Relaxed structures: YInN2

Films of YInN2 with (100) faces were cut to different thicknesses. Each has the bulk's composition, and bare surfaces. Indices refer to the conventional cell of the ordered crystal (P4/nmm). On the cubic axes of the simpler crystal in which Y and In aren't told apart, (100) is of the type {110}. The in-plane lattice was held at the bulk's, and all atoms relaxed.

The (100) surface of YInN2 (P4/nmm), 3.4 Å film, relaxed in PBE (VASP):
8
Lattice="3.4428 0 0 0 9.4201 0 0 0 14.7213" pbc="T T F"
N 0 8.327 6.499
Y 0 5.933 6.613
N 0 3.553 6.774
In 0 1.176 6.885
In 1.721 8.244 7.837
N 1.721 5.867 7.948
Y 1.721 3.487 8.109
N 1.721 1.093 8.222

The (100) surface of YInN2 (P4/nmm), 5.2 Å film, relaxed in PBE (VASP):
12
Lattice="3.4428 0 0 0 9.4201 0 0 0 16.4425" pbc="T T F"
In 0 1.149 6.581
N 0 3.656 6.586
Y 0 5.894 6.607
N 0 8.274 6.604
N 1.721 1.125 8.221
Y 1.721 3.418 8.221
N 1.721 5.852 8.221
In 1.721 8.299 8.221
Y 0 5.894 9.835
N 0 8.274 9.839
In 0 1.149 9.862
N 0 3.656 9.856

The (100) surface of YInN2 (P4/nmm), 6.9 Å film, relaxed in PBE (VASP):
16
Lattice="3.4428 0 0 0 9.4201 0 0 0 18.1638" pbc="T T F"
Y 0 5.903 6.602
N 0 8.327 6.569
In 0 1.174 6.716
N 0 3.569 6.659
In 1.721 8.291 8.022
Y 1.721 3.432 8.119
N 1.721 5.867 8.051
N 1.721 1.122 8.231
N 0 8.299 9.932
Y 0 5.988 10.045
In 0 1.13 10.142
N 0 3.553 10.113
In 1.721 8.247 11.448
N 1.721 5.851 11.505
N 1.721 1.093 11.594
Y 1.721 3.517 11.562

The (100) surface of YInN2 (P4/nmm), 8.6 Å film, relaxed in PBE (VASP):
20
Lattice="3.4428 0 0 0 9.4201 0 0 0 19.885" pbc="T T F"
In 0 1.169 6.642
N 0 3.602 6.613
Y 0 5.889 6.608
N 0 8.311 6.599
N 1.721 5.874 8.134
In 1.721 8.289 8.111
N 1.721 1.117 8.236
Y 1.721 3.43 8.17
In 0 1.126 9.943
N 0 3.583 9.943
Y 0 5.955 9.943
N 0 8.29 9.943
N 1.721 1.117 11.649
Y 1.721 3.43 11.715
N 1.721 5.874 11.751
In 1.721 8.289 11.774
In 0 1.169 13.243
N 0 3.602 13.272
Y 0 5.889 13.277
N 0 8.311 13.286
